Relaxed structures from a DFT study of As on O's site in HfZrO4 (Cmmm)

They can include metastable forms and reference structures, such as a clean host or a free molecule. Learned potentials proposed many of the starting structures, and made any amorphous part.

A periodic cell (AsHf12O47Zr12, charge +2, atomic moments summing to 0.7 μB), relaxed in r2SCAN:
72
Lattice="6.855 -6.8707 0 -6.855 -6.8707 0 0 0 -9.7154" pbc="T T T"
O 2.055 -6.823 -9.713
Hf -3.324 -3.37 -9.708
O 1.301 -3.373 -9.691
O 1.302 -10.574 -9.478
As 1.156 -12.155 -8.438
O -3.288 -8.962 -8.07
O 3.374 -8.934 -8.108
O -0.005 -8.084 -8.094
Zr -3.435 -6.795 -8.128
Zr 3.387 -6.815 -8.098
O -0.03 -5.502 -8.097
O -3.057 -4.654 -8.073
O 3.416 -4.717 -8.103
Zr -0.088 -3.448 -8.068
O -0.044 -1.281 -8.079
Zr -0.361 -9.999 -8.005
O 1.292 -10.232 -6.55
Hf 3.416 -10.231 -6.469
O -4.831 -6.956 -6.47
O -2.097 -6.853 -6.484
O 4.775 -6.855 -6.489
O 2.058 -6.833 -6.479
O 1.29 -3.401 -6.489
Hf 3.34 -3.408 -6.458
O -1.407 -10.338 -6.357
Hf -0.019 -6.795 -6.436
O -1.352 -3.297 -6.411
Hf -0.057 -0.229 -6.322
O 0.014 -12.451 -4.932
Zr 0.088 -10.34 -4.854
O 0.002 -8.222 -4.889
Zr -3.445 -6.868 -4.88
Zr 3.402 -6.853 -4.851
O 3.382 -4.758 -4.877
O -3.483 -4.735 -4.89
O -3.455 -8.982 -4.838
O 3.394 -8.971 -4.817
O -0.018 -5.571 -4.812
Zr -0.023 -3.499 -4.822
O -0.028 -1.365 -4.755
O -2.084 -6.904 -3.268
O -4.786 -6.808 -3.252
O 1.359 -3.472 -3.253
Hf 3.438 -3.459 -3.251
Hf -0.004 -13.645 -3.24
O -1.313 -10.397 -3.227
O 1.328 -10.375 -3.188
Hf -0.022 -6.981 -3.237
O 2.054 -6.878 -3.241
O 4.754 -6.799 -3.237
Hf -3.429 -3.466 -3.219
O -1.365 -3.507 -3.223
O -0.026 -1.412 -1.83
O -3.362 -9.006 -1.671
O -0.021 -5.586 -1.655
Zr 0.052 -3.524 -1.666
Zr -0.065 -10.379 -1.626
O 3.351 -8.979 -1.613
O 0.026 -8.258 -1.559
Zr -3.435 -6.894 -1.649
Zr 3.384 -6.841 -1.633
O -3.449 -4.755 -1.552
O 3.376 -4.745 -1.588
O -0.012 -12.495 -1.543
Hf -0.093 -0.361 -0.173
O -4.789 -7.215 -0.127
O -1.31 -3.254 -0.064
O -1.386 -10.318 -0.011
O 4.764 -6.908 -0.006
O -2.089 -6.841 -0.018
Hf -0.018 -6.813 -0.026
Hf 3.359 -3.368 -0.005

A periodic cell (AsHf12O47Zr12, charge +5), relaxed in r2SCAN:
72
Lattice="6.855 -6.8707 0 -6.855 -6.8707 0 0 0 -9.7154" pbc="T T T"
O -1.373 -10.41 -9.691
O 2.076 -6.861 -9.702
O 1.338 -10.581 -9.533
O -4.874 -6.627 -9.547
As 1.519 -12.086 -8.492
O -3.299 -9.055 -8.085
O 3.403 -8.989 -8.104
O -0.178 -8.05 -8.072
Zr 3.425 -6.853 -8.083
O -0.007 -5.504 -8.096
O -3.646 -4.834 -8.123
O 3.376 -4.772 -8.088
Zr -0.007 -3.438 -8.081
O -0.01 -1.259 -8.107
Zr -0.335 -9.961 -8.009
Zr -3.101 -7.093 -8.015
O 1.257 -10.343 -6.641
O -4.754 -6.852 -6.624
O 2.106 -6.861 -6.473
O 4.83 -6.843 -6.497
O -1.41 -3.444 -6.497
O 1.28 -3.406 -6.46
O -1.417 -10.376 -6.408
Hf 3.393 -10.183 -6.416
O -2.035 -6.808 -6.378
Hf 0.077 -6.749 -6.403
Hf 3.326 -3.511 -6.418
Hf 0.01 -0.224 -6.342
O 0.057 -12.467 -4.933
Zr 0.038 -10.346 -4.859
O -3.484 -8.952 -4.888
O 0.03 -8.238 -4.917
Zr -3.505 -6.837 -4.851
O -3.518 -4.728 -4.894
O 3.363 -8.966 -4.841
Zr 3.461 -6.827 -4.839
O 0.005 -5.576 -4.773
O 3.384 -4.744 -4.809
Zr -0.08 -3.511 -4.825
O 0.007 -1.365 -4.786
O 2.066 -6.9 -3.262
O 1.323 -3.452 -3.265
Hf -0.005 -13.653 -3.248
O 1.294 -10.393 -3.199
O -1.349 -10.335 -3.243
Hf 3.389 -10.341 -3.241
Hf -3.472 -10.215 -3.241
Hf 0.004 -7.021 -3.243
O -2.107 -6.893 -3.247
O -4.779 -6.807 -3.204
O 4.776 -6.831 -3.226
O -1.395 -3.483 -3.226
O -0.002 -1.42 -1.778
O 3.348 -8.949 -1.654
Zr -3.367 -6.819 -1.662
Zr 3.358 -6.804 -1.664
O -0.011 -5.608 -1.674
Zr 0.028 -3.555 -1.681
Zr -0.098 -10.375 -1.643
O -3.473 -8.935 -1.558
O -3.435 -4.715 -1.564
O 3.39 -4.728 -1.647
O -0.023 -12.512 -1.516
O 0.022 -8.271 -1.536
Hf -0.161 -0.352 -0.2
Hf 3.537 -10.126 -0.088
O 4.753 -6.912 -0.018
O -2.073 -6.82 -0.022
Hf 0.04 -6.788 -0.037
Hf 3.362 -3.495 -0.024
O 1.309 -3.401 -0.002
O -1.335 -3.346 -0.017

A periodic cell (AsHf12O47Zr12, charge +4, atomic moments summing to 0.7 μB), relaxed in r2SCAN:
72
Lattice="6.855 -6.8707 0 -6.855 -6.8707 0 0 0 -9.7154" pbc="T T T"
O 2.06 -6.843 -9.694
O 1.317 -3.41 -9.705
O -4.852 -6.663 -9.559
O 1.323 -10.621 -9.518
As 1.382 -12.171 -8.503
O -3.3 -9.022 -8.089
O 3.396 -8.973 -8.112
O -0.141 -8.056 -8.077
Zr 3.412 -6.849 -8.082
O -0.028 -5.505 -8.09
O -3.452 -4.789 -8.15
O 3.389 -4.759 -8.086
Zr -0.017 -3.438 -8.082
O -0.023 -1.27 -8.107
Zr -0.323 -9.963 -8.022
Zr -3.126 -7.02 -8.014
O 1.255 -10.29 -6.607
O -4.745 -6.941 -6.557
Hf 3.387 -10.24 -6.463
O 2.099 -6.853 -6.47
O 4.824 -6.845 -6.501
O -1.395 -3.419 -6.487
O 1.287 -3.408 -6.465
O -1.41 -10.369 -6.419
O -2.031 -6.822 -6.375
Hf 0.07 -6.762 -6.403
Hf 3.334 -3.482 -6.425
Hf 0.01 -0.218 -6.345
O 0.047 -12.464 -4.932
Zr 0.046 -10.341 -4.869
O -3.458 -8.968 -4.866
O 3.384 -8.978 -4.863
O 0.012 -8.227 -4.904
O -3.507 -4.739 -4.888
Zr -3.496 -6.851 -4.846
Zr 3.466 -6.851 -4.846
O -0.005 -5.572 -4.778
O 3.393 -4.753 -4.827
Zr -0.081 -3.506 -4.831
O -0.013 -1.367 -4.792
O 2.059 -6.901 -3.275
O 1.329 -3.452 -3.274
Hf -0.011 -13.667 -3.24
O 1.304 -10.368 -3.213
O -1.345 -10.333 -3.237
Hf 3.398 -10.321 -3.243
Hf -3.462 -10.248 -3.241
Hf -0.009 -7.008 -3.235
O -2.105 -6.899 -3.224
O -4.786 -6.818 -3.215
O 4.763 -6.849 -3.218
O -1.384 -3.466 -3.218
O 0.03 -1.391 -1.758
Zr -0.082 -10.376 -1.651
Zr -3.395 -6.832 -1.655
Zr 3.331 -6.832 -1.659
O -0.002 -5.587 -1.671
Zr 0.044 -3.516 -1.673
O -0.038 -12.486 -1.565
O 3.33 -8.966 -1.63
O -3.491 -8.947 -1.575
O -3.439 -4.732 -1.585
O 3.385 -4.739 -1.634
O 0.041 -8.256 -1.54
Hf -0.193 -0.292 -0.158
O -1.376 -10.351 -0.001
O -2.071 -6.856 -0.036
O 4.721 -6.9 -0.024
Hf 0.023 -6.78 -0.038
Hf 3.37 -3.476 -0.017
Hf -3.317 -3.324 -0.049
O -1.324 -3.332 -0.032

A periodic cell (AsHf12O47Zr12, charge +5), relaxed in r2SCAN:
72
Lattice="6.855 -6.8707 0 -6.855 -6.8707 0 0 0 -9.7154" pbc="T T T"
Hf 3.638 -10.001 -9.655
O 4.647 -7.013 -9.712
Hf 6.535 -7.152 -9.646
O 0.054 -12.488 -8.272
O -3.442 -8.915 -8.154
O 0.018 -8.237 -8.151
O -3.424 -4.726 -8.248
Zr -0.121 -10.321 -8.061
Zr 3.309 -6.776 -8.052
O -0.012 -5.598 -8.096
O 3.428 -4.717 -8.105
Zr 0.084 -3.517 -8.068
O 0.061 -1.375 -8.059
O 3.392 -8.922 -8.031
Zr -3.176 -6.849 -7.983
O 1.326 -10.372 -6.551
O -4.719 -6.807 -6.594
O 4.829 -6.821 -6.555
O -1.351 -10.335 -6.478
Hf -3.46 -10.247 -6.478
Hf 0.077 -6.939 -6.465
Hf -6.805 -6.84 -6.5
Hf -3.448 -3.472 -6.494
O -1.365 -3.478 -6.526
O 1.339 -3.442 -6.457
O -2.036 -6.869 -6.411
O 2.122 -6.865 -6.417
Zr 0.073 -10.33 -4.887
O -3.464 -8.962 -4.86
O 3.442 -8.988 -4.885
O 0.073 -8.228 -4.867
Zr -3.558 -6.852 -4.886
Zr 3.603 -6.846 -4.881
O 0.048 -5.553 -4.917
O 3.444 -4.755 -4.911
O -3.493 -4.746 -4.853
Zr -0.085 -3.466 -4.882
O 0.066 -1.311 -4.879
O 0.122 -12.454 -4.846
O -1.975 -6.854 -3.455
O -1.373 -10.367 -3.314
Hf 3.385 -10.229 -3.304
Hf -6.765 -6.951 -3.283
O 2.155 -6.87 -3.311
Hf 0.127 -6.824 -3.335
O 1.323 -3.454 -3.282
Hf 3.368 -3.488 -3.312
O 1.305 -10.29 -3.186
O 4.875 -6.823 -3.184
O -1.389 -3.471 -3.208
O -4.655 -6.879 -3.115
Zr -2.997 -7.051 -1.835
Zr -0.205 -10.149 -1.729
O -3.364 -8.995 -1.652
O 3.408 -8.97 -1.659
O -0.123 -8.149 -1.66
Zr 3.366 -6.82 -1.679
O -0.032 -5.564 -1.654
Zr 0.058 -3.476 -1.661
O 3.432 -4.752 -1.636
O 0.092 -1.32 -1.611
O 0.281 -12.399 -1.472
O -3.631 -4.844 -1.492
As -5.053 -5.334 -0.469
O 1.425 -10.519 -0.069
O -1.344 -10.328 -0.027
O -2.101 -6.85 -0.022
O 2.057 -6.869 -0.031
Hf 0.028 -6.845 -0.007
O 1.364 -3.476 -0.019
Hf 3.412 -3.438 -0.007
O -1.271 -3.308 -0.009

A periodic cell (AsHf12O47Zr12, charge +3), relaxed in r2SCAN:
72
Lattice="6.855 -6.8707 0 -6.855 -6.8707 0 0 0 -9.7154" pbc="T T T"
Hf -1.156 -12.396 -9.711
O -1.225 -10.312 -9.714
O 3.761 -4.856 -8.251
O 0.294 -1.302 -8.185
O 3.346 -9.058 -8.086
O -3.409 -9.012 -8.074
O 0.027 -8.087 -8.097
Zr 3.269 -7 -8.074
O -0.045 -5.505 -8.084
O -3.39 -4.824 -8.114
Zr 0.052 -3.428 -8.085
O -0.157 -12.22 -7.951
Zr 0.228 -10.106 -8.015
Zr -3.283 -6.907 -7.981
O 4.783 -6.99 -6.551
Hf -0.015 -13.693 -6.495
Hf -3.307 -10.387 -6.483
O -1.268 -10.162 -6.497
O -4.765 -6.833 -6.523
Hf -3.333 -3.497 -6.451
O 1.449 -3.525 -6.503
O -1.261 -3.343 -6.488
O 1.437 -10.29 -6.41
O -2.075 -6.907 -6.423
Hf 0.023 -6.799 -6.428
O 2.086 -6.807 -6.417
O -0.029 -12.411 -4.86
Zr 0 -10.268 -4.862
O -3.422 -9.057 -4.862
O 3.493 -9.029 -4.861
O 0.052 -8.141 -4.861
Zr -3.544 -6.94 -4.858
Zr 3.544 -6.937 -4.866
O -0.038 -5.48 -4.859
O -3.35 -4.819 -4.859
O 3.618 -4.809 -4.861
Zr 0.14 -3.371 -4.863
O 0.079 -1.27 -4.859
O 1.433 -10.289 -3.305
O -2.074 -6.911 -3.3
Hf 0.026 -6.802 -3.29
O 2.09 -6.814 -3.304
Hf -3.335 -3.491 -3.269
Hf -0.015 -13.686 -3.223
Hf -3.311 -10.382 -3.241
O -1.269 -10.166 -3.228
O 4.781 -6.99 -3.177
O -4.765 -6.832 -3.192
O 1.445 -3.522 -3.22
O -1.26 -3.343 -3.236
O -0.165 -12.223 -1.763
Zr 0.213 -10.113 -1.702
Zr -3.276 -6.903 -1.738
O 3.356 -9.054 -1.635
O -3.403 -9.009 -1.649
O 0.017 -8.093 -1.623
Zr 3.281 -6.992 -1.649
O -0.046 -5.505 -1.639
O -3.386 -4.824 -1.608
Zr 0.045 -3.427 -1.633
O 3.747 -4.853 -1.476
O 0.287 -1.304 -1.531
O 1.406 -10.356 -0.004
Hf -3.441 -10.207 -0.007
As -6.02 -7.258 -0.004
O 4.59 -7.126 0
O -2.152 -6.915 0
Hf -0.051 -6.759 -0.006
O 1.993 -6.836 -0.005
Hf -3.347 -3.489 -0.006
O 1.412 -3.506 -0.003
O -1.29 -3.408 0

A periodic cell (AsHf12O47Zr12, charge +1), relaxed in r2SCAN:
72
Lattice="6.855 -6.8707 0 -6.855 -6.8707 0 0 0 -9.7154" pbc="T T T"
O -1.385 -10.346 -9.704
O 2.023 -6.881 -9.703
Hf -3.491 -3.575 -9.683
Hf 3.368 -3.488 -9.711
O 1.297 -3.442 -9.69
As -4.966 -5.962 -9.335
O 0.304 -12.471 -8.306
Zr -0.055 -10.219 -8.105
O -3.355 -8.994 -8.09
O 3.389 -8.995 -8.113
O -0.15 -8.166 -8.051
Zr 3.382 -6.912 -8.085
O -0.084 -5.587 -8.098
O 3.389 -4.782 -8.093
Zr -0.128 -3.494 -8.094
O -0.087 -1.354 -8.133
Zr -3.033 -6.965 -7.95
O -2.985 -4.703 -7.942
O -1.343 -10.383 -6.481
O 1.354 -10.327 -6.538
O -4.708 -6.903 -6.521
O 2.103 -6.878 -6.462
O 4.826 -6.836 -6.533
O 1.334 -3.471 -6.537
Hf 3.403 -3.465 -6.469
Hf -3.39 -3.413 -6.457
Hf 0.072 -0.083 -6.507
Hf 0.069 -6.83 -6.42
O -1.307 -3.311 -6.383
O -1.998 -6.853 -6.224
O 0.028 -12.442 -4.927
Zr 0.052 -10.324 -4.875
O -3.491 -8.987 -4.863
O 0.055 -8.222 -4.873
Zr 3.504 -6.863 -4.87
O 0.087 -1.302 -4.896
O 3.436 -8.948 -4.842
Zr -3.546 -6.835 -4.849
O 0.041 -5.546 -4.824
O 3.42 -4.761 -4.847
O -3.47 -4.739 -4.839
Zr 0.068 -3.433 -4.849
Hf -0.023 -13.693 -3.284
O -1.347 -10.292 -3.283
O -2.095 -6.926 -3.26
Hf 0.007 -6.929 -3.259
O 2.067 -6.888 -3.289
O -1.322 -3.412 -3.276
O 1.338 -10.368 -3.21
Hf -3.425 -10.292 -3.239
Hf 3.449 -10.266 -3.221
O 4.752 -6.907 -3.23
O -4.8 -6.82 -3.182
O 1.363 -3.455 -3.211
O -0.216 -12.465 -1.655
Zr -3.329 -6.884 -1.716
Zr 3.309 -6.906 -1.654
O -3.25 -4.764 -1.696
O 0.009 -1.385 -1.742
Zr -0.06 -10.367 -1.625
O -3.459 -8.972 -1.59
O 3.387 -8.994 -1.583
O -0.054 -8.217 -1.641
O -0.012 -5.602 -1.629
O 3.391 -4.768 -1.626
Zr -0.021 -3.526 -1.64
Hf 6.561 -7.153 -0.15
O -1.369 -3.354 -0.056
O 1.281 -10.109 -0.008
O -2.096 -6.896 -0.047
Hf 0.001 -6.923 -0.027
O 4.641 -6.831 -0.018

A periodic cell (AsHf12O47Zr12, charge +1), relaxed in r2SCAN:
72
Lattice="6.855 -6.8707 0 -6.855 -6.8707 0 0 0 -9.7154" pbc="T T T"
O -1.403 -10.342 -9.702
O 1.257 -10.025 -9.71
O 2.082 -6.931 -9.711
O 4.656 -6.847 -9.71
O 1.305 -3.465 -9.673
Hf 3.369 -3.532 -9.69
Hf 3.369 -10.332 -9.575
O 0.007 -1.306 -8.19
O -0.071 -12.416 -8.116
Zr -0.064 -10.282 -8.089
O -3.395 -8.97 -8.123
Zr 3.385 -6.881 -8.051
O -0.035 -5.562 -8.095
O 3.396 -4.781 -8.055
Zr -0.104 -3.452 -8.073
O 3.387 -8.984 -8.047
O -0.109 -8.164 -8.048
Zr -3.062 -6.895 -8.022
O -3.01 -4.701 -7.881
O -4.709 -6.862 -6.633
O 1.347 -10.323 -6.516
Hf -6.807 -6.883 -6.541
O 4.8 -6.925 -6.487
O 1.323 -3.433 -6.508
Hf 3.397 -3.406 -6.471
O -1.37 -10.283 -6.437
Hf 0.053 -6.862 -6.434
O 2.105 -6.906 -6.447
Hf -3.416 -3.43 -6.398
O -1.327 -3.273 -6.378
O -2.019 -6.873 -6.3
O 0.069 -12.43 -4.895
Zr 0.022 -10.301 -4.861
Zr -3.574 -6.871 -4.89
Zr 3.503 -6.898 -4.857
O 0.069 -5.512 -4.865
O 3.414 -4.789 -4.882
O 0.094 -1.295 -4.877
O -3.513 -9.001 -4.837
O 0.083 -8.195 -4.846
O -3.504 -4.771 -4.816
Zr 0.032 -3.405 -4.837
O 3.398 -9.004 -4.738
O -2.033 -6.825 -3.408
O -1.382 -10.265 -3.289
Hf -6.814 -6.854 -3.259
O 2.101 -6.879 -3.252
Hf 0.05 -6.837 -3.272
Hf 3.406 -3.532 -3.262
O 1.318 -10.341 -3.18
Hf 3.395 -10.334 -3.201
O -4.728 -6.926 -3.169
O 4.781 -6.946 -3.243
O -1.375 -3.497 -3.211
O 1.339 -3.436 -3.197
Zr -3.11 -7.126 -1.762
O -0.274 -12.391 -1.731
O -0.136 -8.166 -1.677
Zr 3.39 -6.948 -1.656
Zr -0.091 -10.296 -1.621
O -3.439 -9.079 -1.603
O 3.436 -9.065 -1.561
O 0.014 -5.56 -1.605
O 3.395 -4.821 -1.618
Zr -0.02 -3.449 -1.599
O -0.001 -1.314 -1.618
O -3.582 -4.956 -1.52
Hf 6.602 -6.888 -0.073
As -4.737 -5.817 -0.14
O -1.996 -6.948 -0.041
Hf 0.068 -6.907 -0.003
O -1.396 -3.419 -0.025

A periodic cell (AsHf12O47Zr12, atomic moments summing to 0.6 μB), relaxed in r2SCAN:
72
Lattice="6.855 -6.8707 0 -6.855 -6.8707 0 0 0 -9.7154" pbc="T T T"
O 1.341 -10.419 -9.713
O 2.042 -6.842 -9.714
As -4.88 -6.17 -9.705
O -0.272 -12.422 -8.058
Zr -0.064 -10.362 -8.082
O -3.405 -8.956 -8.101
O 3.378 -8.981 -8.144
O -0.002 -8.21 -8.065
Zr 3.345 -6.879 -8.059
O -0.045 -5.577 -8.096
O 3.413 -4.741 -8.085
Zr -0.03 -3.48 -8.083
O -0.053 -1.347 -8.094
Zr -3.15 -6.887 -7.999
O -3.107 -4.712 -7.986
O 1.357 -10.363 -6.521
Hf -3.426 -10.28 -6.468
Hf 3.455 -10.254 -6.479
Hf -6.828 -6.858 -6.498
O 4.761 -6.918 -6.491
O -4.753 -6.842 -6.518
O 1.359 -3.431 -6.514
O -1.344 -10.26 -6.435
Hf 0.037 -6.868 -6.443
O 2.085 -6.843 -6.442
O -1.311 -3.353 -6.428
O -2.02 -6.858 -6.311
O -0.005 -12.421 -4.858
Zr 0.061 -10.308 -4.857
O -3.496 -8.958 -4.857
O 3.411 -8.939 -4.86
O 0.09 -8.208 -4.857
Zr -3.54 -6.811 -4.857
Zr 3.505 -6.841 -4.858
O 0.06 -5.524 -4.855
O -3.452 -4.71 -4.856
O 3.442 -4.733 -4.856
Zr 0.053 -3.398 -4.858
O 0.052 -1.294 -4.859
O -2.024 -6.862 -3.393
O -1.342 -10.259 -3.278
Hf 0.034 -6.872 -3.27
O 2.084 -6.843 -3.274
O -1.31 -3.345 -3.288
O 1.357 -10.364 -3.194
Hf -3.426 -10.274 -3.244
Hf 3.456 -10.249 -3.239
Hf -6.832 -6.858 -3.221
O 4.758 -6.922 -3.223
O -4.757 -6.838 -3.192
O 1.358 -3.432 -3.201
O -0.276 -12.425 -1.66
Zr -3.163 -6.874 -1.712
Zr 3.34 -6.878 -1.655
O -3.092 -4.707 -1.735
Zr -0.061 -10.365 -1.63
O -3.408 -8.952 -1.612
O 3.374 -8.98 -1.572
O 0.005 -8.212 -1.647
O -0.042 -5.578 -1.618
O 3.412 -4.739 -1.63
Zr -0.031 -3.483 -1.632
O -0.048 -1.347 -1.621
O -1.369 -10.254 0
O -2.012 -6.973 -0.001
Hf 6.511 -7.043 -0.003
Hf 0.036 -6.947 0.001
O 4.583 -6.805 -0.001
Hf -3.408 -3.56 -0.002
O -1.337 -3.363 0
O 1.329 -3.434 0
Hf 3.397 -3.447 0

A periodic cell (AsHf24O95Zr24, charge -1), relaxed in r2SCAN:
144
Lattice="-13.71 0 0 -6.855 -6.8707 9.7154 -6.855 6.8707 9.7154" pbc="T T T"
Zr -10.043 -0.062 1.695
Zr -3.475 0.018 1.667
Hf -13.691 0.029 3.219
O -11.614 0.002 3.233
O -15.822 -0.042 3.264
Hf -6.835 0.006 3.278
O -4.784 0.019 3.271
O -8.881 -0.01 3.418
O -10.339 -2.118 4.848
O -3.454 -2.101 4.831
O -13.692 -1.308 4.845
Zr -13.68 -3.416 4.85
Zr -6.836 -3.435 4.87
O -6.809 -1.328 4.88
Zr -17.129 -0.003 4.88
Zr -10.352 0.014 4.881
O -13.724 1.323 4.864
O -6.828 1.337 4.881
O -10.312 2.12 4.882
O -3.441 2.109 4.855
O -8.23 -3.377 6.439
O -15.042 -3.326 6.405
O -5.522 -3.504 6.517
Hf -17.136 -3.414 6.476
O -12.383 -3.444 6.495
Hf -10.307 -3.415 6.471
O -15.805 -0.031 6.495
Hf -13.732 -0.015 6.475
O -11.657 0.002 6.517
O -8.957 0.002 6.49
Hf -6.878 0.001 6.487
O -4.787 -0.017 6.495
Hf -17.137 3.409 6.479
O -15.057 3.432 6.458
O -12.37 3.433 6.487
Hf -10.282 3.441 6.48
O -8.204 3.423 6.478
O -5.504 3.446 6.515
O -16.779 -4.749 7.928
O -7.156 -5.536 8.038
O -13.745 -5.561 8.081
O -10.325 -4.749 8.084
Zr -6.927 -3.464 8.099
Zr -13.799 -3.441 8.095
O -17.187 -2.169 8.133
O -10.315 -2.107 8.102
O -13.729 -1.324 8.102
O -6.91 -1.326 8.079
Zr -17.165 -0.083 8.111
Zr -10.287 0.005 8.106
O -13.731 1.321 8.092
O -6.869 1.313 8.116
O -17.145 2.082 8.099
O -10.292 2.12 8.107
Zr -13.726 3.429 8.09
Zr -6.869 3.406 8.094
O -17.095 4.734 8.089
O -10.301 4.773 8.101
O -13.714 5.55 8.065
O -6.936 5.532 8.094
O -9.098 -6.814 9.715
As -18.555 -6.095 9.719
Hf -17.214 -3.698 9.716
O -15.097 -3.433 9.715
O -12.423 -3.444 9.716
Hf -10.353 -3.439 9.715
O -8.268 -3.411 9.715
O -19.292 -3.304 9.715
Hf -6.869 -0.054 9.716
O -18.508 -0.013 9.715
O -15.807 -0.015 9.715
Hf -13.727 -0.003 9.715
O -11.647 0.009 9.715
O -8.948 -0.001 9.716
O -19.223 3.449 9.715
Hf -17.142 3.39 9.715
O -15.06 3.428 9.715
O -12.382 3.447 9.716
Hf -10.305 3.449 9.715
O -8.217 3.454 9.715
O -15.704 6.734 9.715
Hf -7.134 6.757 9.715
Hf -13.664 6.857 9.715
O -11.648 6.858 9.716
O -13.745 -5.561 11.35
O -10.324 -4.749 11.347
Zr -20.638 -3.464 11.332
Zr -13.8 -3.441 11.336
O -17.188 -2.169 11.298
O -10.314 -2.107 11.329
O -13.73 -1.324 11.328
Zr -17.165 -0.083 11.32
Zr -10.288 0.005 11.325
O -20.579 1.313 11.315
O -13.731 1.321 11.338
O -17.145 2.082 11.331
O -10.291 2.12 11.324
Zr -20.579 3.407 11.336
Zr -13.727 3.428 11.341
O -17.094 4.733 11.342
O -10.302 4.773 11.33
O -20.646 5.532 11.337
O -20.87 -5.535 11.394
O -20.621 -1.326 11.352
O -13.716 5.55 11.367
O -16.777 -4.748 11.502
O -19.232 -3.505 12.913
O -12.383 -3.444 12.935
O -22.667 0.003 12.94
Hf -20.587 0.002 12.944
O -18.497 -0.017 12.935
O -15.805 -0.031 12.936
O -11.657 0.001 12.914
O -19.215 3.446 12.917
O -12.37 3.433 12.944
O -21.939 -3.376 12.992
Hf -17.135 -3.415 12.955
Hf -10.307 -3.415 12.96
O -15.042 -3.325 13.026
Hf -13.732 -0.016 12.955
O -21.914 3.423 12.953
Hf -17.138 3.407 12.952
O -15.057 3.432 12.972
Hf -10.282 3.441 12.951
Zr -10.351 0.015 14.549
O -10.311 2.12 14.549
Zr -20.545 -3.435 14.561
Zr -13.679 -3.416 14.581
O -17.165 -2.101 14.6
O -10.34 -2.117 14.582
O -20.519 -1.328 14.551
O -13.691 -1.309 14.586
Zr -17.129 -0.004 14.551
O -20.539 1.337 14.551
O -13.725 1.322 14.567
O -17.151 2.109 14.576
O -22.591 -0.014 16.015
Hf -20.546 0.005 16.153
O -18.494 0.019 16.16
O -15.822 -0.041 16.168
Hf -13.692 0.029 16.211
O -11.615 0.003 16.197
Zr -23.757 -0.06 17.737
Zr -17.187 0.017 17.764
